Computed properties of Sc2Rh4ZnIn (R-3m)

Sc2Rh4ZnIn was modelled from Sc2Rh4ZnSn (R-3m) by replacing Sn by In.

r2SCAN: meta-GGA DFT (our DFT code), gave the structure
HSE06: hybrid DFT (our DFT code), relaxed for itself
PBEsol: plane-wave DFT (our DFT code), relaxed for itself
PET-OMat-S: machine-learned potential, relaxed for itself

Computing times, on virtual CPUs of a shared AMD EPYC server
Method | k-points | One run
r2SCAN (our DFT code) | 10×10×10 | 1.8 min on 1 CPU
PBEsol (our DFT code) | 10×10×10 | 60 s on 1 CPU
MS-B86bl (VASP) | 10×10×10 | not given
r2SCAN+rVV10 (our DFT code) | 10×10×10 | 82 s on 1 CPU
HSE06 (our DFT code) | 8×8×8 | 53 s on 8 CPUs
HSEsol (our DFT code) | 8×8×8 | 54 s on 8 CPUs
PET-OMat-S | n/a | under 1 s on 1 CPU
One run is the wall time to compute the 8-atom cell from scratch, at fixed geometry with those k-points, plus any analysis of its bands, orbitals and charges, which differs between methods.

HSE06 tends to make a metal's bands too wide and its moments too large, so a GGA is often nearer to measurement. The density of states is a broadened average over interpolated bands, and can be 20% or more from the value at the Fermi level itself.

Formation energy (eV/atom): r2SCAN gives −0.882, HSE06 gives −1.048, PBEsol gives −0.795, PET-OMat-S gives −0.784
Volume per atom (Å³): r2SCAN gives 15.58, HSE06 gives 15.57, PBEsol gives 15.30, PET-OMat-S gives 16.01
Bulk modulus (GPa): r2SCAN gives 166, PBEsol gives 170, PET-OMat-S gives 145
Density of states at E_F (states/eV per atom): r2SCAN gives 0.32, HSE06 gives 0.26, PBEsol gives 0.34
Shear modulus (GPa): r2SCAN gives 74, PBEsol gives 73, PET-OMat-S gives 65
Debye temperature from elasticity (K): r2SCAN gives 380, PBEsol gives 378, PET-OMat-S gives 357
Highest phonon at Γ (cm⁻¹): PBEsol gives 239, PET-OMat-S gives 233

It has no band gap in r2SCAN. It has none in HSE06 or HSEsol either.

At 0 K, PBEsol finds no imaginary vibration at the zone centre.

data_Sc2Rh4ZnIn
_symmetry_space_group_name_H-M 'R-3m'
_symmetry_Int_Tables_number 166
_cell_length_a 4.448
_cell_length_b 4.448
_cell_length_c 21.827
_cell_angle_alpha 90
_cell_angle_beta 90
_cell_angle_gamma 120
loop_
_atom_site_label
_atom_site_fract_x
_atom_site_fract_y
_atom_site_fract_z
Sc1 0 0 0.2527
Zn1 0 0 0
Rh1 0 0 0.1226
Rh2 0 0 0.3732
In1 0 0 0.5